Tetragonal K2GeCl6 from first principles

The starting structure is a calculated one, made by putting other elements into a structure from the Materials Project or the Crystallography Open Database and relaxing it with the learned potential PET-OMat.

How was it computed?
Our DFT code relaxed the cell in r2SCAN, with our DFT code's soft PAW datasets, plane waves to 500 eV, Gaussian smearing of 0.02 eV. That geometry also served for G0W0@PBEsol (VASP). A copy was also relaxed with PBEsol (our DFT code).

Computing times, on virtual CPUs of a shared AMD EPYC server
Method | k-points | One run
r2SCAN (our DFT code) | 5×5×5 | 44 s on 1 CPU
PBEsol (our DFT code) | 5×5×5 | 28 s on 1 CPU
SCAN (VASP) | 5×5×5 | not given
HSE06 (our DFT code) | 3×3×3 | 52 s on 1 CPU
HISS+SOC (our DFT code) | 3×3×3 | 2.7 min on 2 CPUs
G0W0@PBEsol (VASP) | 3×3×3 | not given
evGW@r2SCAN (VASP) | 2×2×2 | not given
G0W0+BSE (VASP) | 5×5×5 | not given
One run is the wall time to compute the 9-atom cell from scratch, at fixed geometry with those k-points, plus any analysis of its bands, orbitals and charges, which differs between methods. The time of a method with +BSE in its name includes its semilocal bands and screening, but not the run whose gap it borrows.

The G0W0@PBEsol gap is rough, as its basis and k-mesh aren't fully converged.

What does the calculation predict?
Property | r2SCAN | G0W0@PBEsol | PBEsol
Band gap (eV) | 2.44 | 4.59 | 1.99
Formation energy (eV/atom) | −1.597 | n/a | −1.443
Volume per atom (Å³) | 26.09 | n/a | 25.64
Mean static permittivity | 7.0 | n/a | 7.7
Bulk modulus (GPa) | n/a | n/a | 14
Harmonic-mean electron mass (m_e) | 0.553 | n/a | 0.546

In r2SCAN the valence edge is mainly Cl p; the conduction edge is mainly Cl p and Ge s. evGW@r2SCAN tends to overestimate gaps. The self-consistent evGW@r2SCAN in the program VASP gives a band gap of 5.68 eV. Excitons were added by the Bethe-Salpeter equation (G0W0+BSE, in VASP), on r2SCAN bands moved rigidly to the gap of G0W0@PBEsol. In tests, such excitons' binding energies lay 10 to 90% above those of published calculations. The ions are held still. In a polar crystal their screening weakens the real binding, at times severalfold if it is well under 1 eV. The equation's k-mesh and limited bands can put its refractive index 5% off, or 10% near the absorption edge. Too narrow a borrowed gap puts the excitons too low by as much, and an index too high. In G0W0+BSE, the lowest direct exciton's binding energy is 1.37 eV and the mean refractive index at 589 nm is 1.76. The binding energy counts from the smallest direct gap, and that exciton is dark or weak.

What is known of its stability?
At 0 K, r2SCAN finds no imaginary vibration at the zone centre, though the machine-learned potential PET-MAD-S 1.6 finds a vibration that is very soft or unstable.

Where are the atoms?
The crystal is tetragonal, I4/m (No. 87), with a = 6.886 Å, c = 9.906 Å. Its sites are Cl 4e (0, 0, 0.233), 8h (0.214, 0.257, 0); K 4d (0, 1/2, 1/4); Ge 2a (0, 0, 0). Ge has 6 Cl at 2.30 to 2.31 Å.